Relaxed structures: RuIr

Shear strain was applied to RuIr between [001] and [110]. The strain is the decrease of the right angle between them, in hundredths of a radian. Indices refer to the conventional cell of the ordered crystal (P4/mmm). On the cubic axes of the simpler crystal in which Ru and Ir aren't told apart, [001] is of the type <100> and [110] is of the type <100>. Only the atoms relaxed in the strained cells.

RuIr (P4/mmm), +0.75% shear strain between [001] and [110], relaxed in PBEsol (VASP):
{"group": "C2/m", "cell": {"a": 3.793, "b": 3.793, "c": 3.806, "beta": 90.43}, "sites": [["Ir", "2a", 0, 0, 0], ["Ru", "2d", 0, 0.5, 0.5]]}

RuIr (P4/mmm), +1.5% shear strain between [001] and [110], relaxed in PBEsol (VASP):
{"group": "C2/m", "cell": {"a": 3.793, "b": 3.793, "c": 3.806, "beta": 90.86}, "sites": [["Ir", "2a", 0, 0, 0], ["Ru", "2d", 0, 0.5, 0.5]]}

RuIr (P4/mmm), +2.25% shear strain between [001] and [110], relaxed in PBEsol (VASP):
{"group": "C2/m", "cell": {"a": 3.794, "b": 3.793, "c": 3.806, "beta": 91.29}, "sites": [["Ir", "2a", 0, 0, 0], ["Ru", "2d", 0, 0.5, 0.5]]}
